Cd6Se5Te (P31m)

The starting structure is that of CdSe (P6_3mc), with 1/6 of the Se replaced by Te in one ordered arrangement.

r2SCAN: meta-GGA DFT (VASP), gave the structure
HSE06: hybrid DFT (VASP), at the r2SCAN geometry
PBEsol: plane-wave DFT (GPAW), relaxed for itself
PET-OMAD-S: machine-learned potential, relaxed for itself

Computing times, on virtual CPUs of a shared Intel Xeon server
Method | k-points | One run
r2SCAN (VASP) | 4×4×4 | not given
r2SCAN (GPAW) | 4×4×4 | 4.6 min on 8 CPUs
PBEsol (GPAW) | 4×4×4 | 2.9 min on 2 CPUs
HSE06 (VASP) | 2×2×2 | not given
PET-OMAD-S | n/a | under 1 s on 1 CPU
One run is the wall time to compute the 12-atom cell from scratch, at fixed geometry with those k-points, plus any analysis of its bands, orbitals and charges, which differs between methods.

Spin-orbit coupling is left out of the properties listed below, though the crystal holds Te.

Property | r2SCAN | HSE06 | PBEsol | PET-OMAD-S
Band gap (eV) | 1.04 | 1.50 | 0.51 | n/a
Formation energy (eV/atom) | −0.716 | n/a | −0.529 | −0.529
Volume per atom (Å³) | 29.91 | n/a | 28.92 | 29.10
Bulk modulus (GPa) | n/a | n/a | 51 | 49
Harmonic-mean electron mass (m_e) | 0.095 | n/a | 0.054 | n/a
Harmonic-mean hole mass (m_e) | 0.26 | n/a | 0.16 | n/a
Shear modulus (GPa) | n/a | n/a | 15 | 14
Debye temperature from elasticity (K) | n/a | n/a | 176 | 170

In r2SCAN the gap is direct; the valence edge is mainly Se p and Te p; the conduction edge is mainly Cd s and Se s.

At 0 K, PBEsol finds no imaginary vibration at the zone centre.

The crystal is trigonal (P31m). Its primitive cell in extended XYZ format, in Å:
12
Lattice="7.6037 0 0 -3.8019 6.585 0 0 0 7.1693" pbc="T T T"
Se 5.031 0 6.286
Se 3.802 2.195 2.688
Se -2.516 4.357 6.286
Se 1.286 2.228 6.286
Se 0 4.39 2.688
Cd 4.952 0 3.624
Cd 3.802 2.195 0.019
Cd -2.476 4.289 3.624
Cd 0 0 7.021
Cd 1.326 2.296 3.624
Cd 0 4.39 0.019
Te 0 0 2.682